Relaxed structures: GaAl2N3

One point defect at a time was put into GaAl2N3: Al vacancy (site 1 of 3); H interstitial. The perfect cell has 24 atoms. Its lattice was held, and the atoms relaxed.

A neutral H interstitial in GaAl2N3 (P2), 24-atom cell, relaxed in r2SCAN (VASP):
25
Lattice="4.4138 0 4.4119 -4.4138 0 4.4119 2.2069 -6.6209 0" pbc="T T T"
N 1.112 -3.401 1.161
Al -0.004 -4.495 2.208
Al 2.21 -2.274 2.199
Al 0.056 -0.033 2.258
N 3.297 -3.418 3.218
N 1.074 -5.609 3.308
N -1.101 -3.4 3.266
N 1.129 -1.164 3.29
Ga -2.2 -4.518 4.425
Ga 2.203 -4.48 4.419
Ga -0.01 -2.276 4.419
Ga 4.428 -2.325 4.368
Al -2.205 -0.086 4.425
Al 2.169 -0.039 4.36
N -1.068 -5.647 5.537
N 3.317 -5.615 5.54
N -1.131 -1.15 5.54
N 1.087 -3.39 5.571
N 3.091 -0.966 5.745
H 2.464 -0.4 6.382
Al -0.004 -4.515 6.603
Al -0.018 -0.082 6.625
Al 2.168 -2.353 6.661
N 1.075 -5.619 7.695
N 1.137 -1.147 7.695

A neutral H interstitial in GaAl2N3 (P2), 24-atom cell, relaxed in PBEsol (VASP) (doubtful: it relaxed to a cell whose proportions differ from the given one's by over 8%):
25
Lattice="4.4191 0 4.4126 -4.4191 0 4.4126 2.2096 -6.627 0" pbc="T T T"
N 1.09 -3.385 1.171
Al -0.012 -4.502 2.223
Al 2.206 -2.268 2.212
Al 0.071 -0.03 2.259
N 1.074 -5.628 3.296
N -1.108 -3.401 3.283
N 3.294 -3.388 3.269
N 1.121 -1.17 3.297
Al 2.164 -0.03 4.341
Ga -2.217 -4.511 4.426
Ga 2.194 -4.501 4.422
Ga -0.014 -2.274 4.422
Ga 4.452 -2.327 4.373
Al -2.211 -0.076 4.428
N -1.079 -5.625 5.537
N 3.33 -5.628 5.544
N -1.136 -1.151 5.544
N 1.081 -3.398 5.565
N 3.155 -1.033 5.675
H 2.528 -0.431 6.311
Al -0.015 -4.503 6.624
Al -0.02 -0.075 6.627
Al 2.157 -2.369 6.674
N 1.079 -5.613 7.7
N 1.122 -1.149 7.711
